Relaxed structures: ZrTaCo4

One point defect at a time was put into ZrTaCo4: Co vacancy; Zr vacancy; Ta-on-Zr antisite. The perfect cell has 24 atoms. Its lattice was held, and the atoms relaxed.

A neutral Co vacancy in ZrTaCo4 (F-43m), 24-atom cell, spin-polarized, relaxed in r2SCAN:
{"group": "R3m", "cell": {"a": 9.678, "c": 11.854}, "sites": [["Co", "9b", 0.0824, 0.1648, 0.7956], ["Co", "9b", 0.1627, 0.0813, 0.4616], ["Co", "9b", 0.1721, 0.3442, 0.9583], ["Co", "18c", 0.0813, 0.4141, 0.7893], ["Ta", "3a", 0, 0, 0.2659], ["Ta", "9b", 0.1762, 0.3524, 0.5758], ["Zr", "3a", 0, 0, 0.016], ["Zr", "9b", 0.1771, 0.3543, 0.3279]]}

A neutral Co vacancy in ZrTaCo4 (F-43m), 24-atom cell, spin-polarized, relaxed in PBEsol:
{"group": "R3m", "cell": {"a": 9.512, "c": 11.65}, "sites": [["Co", "9b", 0.0829, 0.1657, 0.7977], ["Co", "9b", 0.1632, 0.0816, 0.4629], ["Co", "9b", 0.173, 0.346, 0.9579], ["Co", "18c", 0.0818, 0.4141, 0.7877], ["Ta", "3a", 0, 0, 0.2609], ["Ta", "9b", 0.1729, 0.3457, 0.578], ["Zr", "3a", 0, 0, 0.0105], ["Zr", "9b", 0.1736, 0.3472, 0.3294]]}

A neutral Zr vacancy in ZrTaCo4 (F-43m), 24-atom cell, spin-polarized, relaxed in r2SCAN:
{"group": "P-43m", "cell": {"a": 6.844}, "sites": [["Co", "4e", 0.3763, 0.3763, 0.3763], ["Co", "12i", 0.1248, 0.1248, 0.374], ["Ta", "4e", 0.217, 0.217, 0.783], ["Zr", "3c", 0, 0.5, 0.5]]}

A neutral Zr vacancy in ZrTaCo4 (F-43m), 24-atom cell, spin-polarized, relaxed in PBEsol:
{"group": "P-43m", "cell": {"a": 6.726}, "sites": [["Co", "4e", 0.3769, 0.3769, 0.3769], ["Co", "12i", 0.1267, 0.1267, 0.3752], ["Ta", "4e", 0.217, 0.217, 0.783], ["Zr", "3c", 0, 0.5, 0.5]]}

A neutral Ta-on-Zr antisite in ZrTaCo4 (F-43m), 24-atom cell, spin-polarized, relaxed in r2SCAN:
{"group": "P-43m", "cell": {"a": 6.844}, "sites": [["Co", "4e", 0.3754, 0.3754, 0.3754], ["Co", "12i", 0.1245, 0.1245, 0.3743], ["Ta", "1a", 0, 0, 0], ["Ta", "4e", 0.2408, 0.2408, 0.7592], ["Zr", "3c", 0, 0.5, 0.5]]}

A neutral Ta-on-Zr antisite in ZrTaCo4 (F-43m), 24-atom cell, spin-polarized, relaxed in PBEsol:
{"group": "P-43m", "cell": {"a": 6.726}, "sites": [["Co", "4e", 0.3756, 0.3756, 0.3756], ["Co", "12i", 0.1233, 0.1233, 0.3718], ["Ta", "1a", 0, 0, 0], ["Ta", "4e", 0.2459, 0.2459, 0.7541], ["Zr", "3c", 0, 0.5, 0.5]]}
